LuPb2SbO6 (P4/mmm)

LuPb2SbO6 was modelled from LuPb2VO6 (P4/mmm; itself made from PbZrO3 by substitution) by replacing V by Sb.

Method
VASP relaxed the cell in r2SCAN, with PBE PAW potentials (O, Sb, Lu, Pb_d), a 520 eV cutoff, Gaussian smearing of 0.1 eV. A copy was also relaxed with PBEsol (VASP) and the machine-learned potential CHGNet 0.3.0.

Computing times, on virtual CPUs of a shared server
Method | k-points | One run
r2SCAN (VASP) | 8×8×4 | not given
r2SCAN (GPAW) | 8×8×4 | 12 min on 8 CPUs
PBEsol (VASP) | 8×8×4 | not given
revTPSS (VASP) | 8×8×4 | not given
CHGNet 0.3.0 | n/a | under 1 s on 1 CPU
One run is the wall time to compute the 10-atom cell from scratch, at fixed geometry with those k-points, plus any analysis of its bands, orbitals and charges, which differs between methods.

A machine-learned potential finds that this structure, once disturbed, distorts and gains at least 58 meV per atom. Spin-orbit coupling is left out of the properties listed below, though the crystal holds Pb and Sb.

Structure
data_LuPb2SbO6
_symmetry_space_group_name_H-M 'P4/mmm'
_symmetry_Int_Tables_number 123
_cell_length_a 4.177
_cell_length_b 4.177
_cell_length_c 8.191
_cell_angle_alpha 90
_cell_angle_beta 90
_cell_angle_gamma 90
loop_
_atom_site_label
_atom_site_fract_x
_atom_site_fract_y
_atom_site_fract_z
O1 0 0 0.2324
O2 0 0.5 0
O3 0 0.5 0.5
Sb1 0 0 0
Lu1 0 0 0.5
Pb1 0.5 0.5 0.2732

Properties
Property | Method and value
Band gap (eV) | r2SCAN gives 0.92, PBEsol gives 0.34
Formation energy (eV/atom) | r2SCAN gives −1.939, PBEsol gives −1.797
Volume per atom (Å³) | r2SCAN gives 14.29, PBEsol gives 14.18, CHGNet 0.3.0 gives 14.63
Harmonic-mean electron mass (m_e) | r2SCAN gives 0.423, PBEsol gives 0.380

In r2SCAN the gap is direct; the valence edge is mainly O p and Lu f; the conduction edge is mainly Sb s and O p. In GPAW, r2SCAN gives a band gap of 1.04 eV.

Stability
At 0 K, CHGNet 0.3.0 finds it unstable, with imaginary vibration at the zone centre (down to 66i cm⁻¹).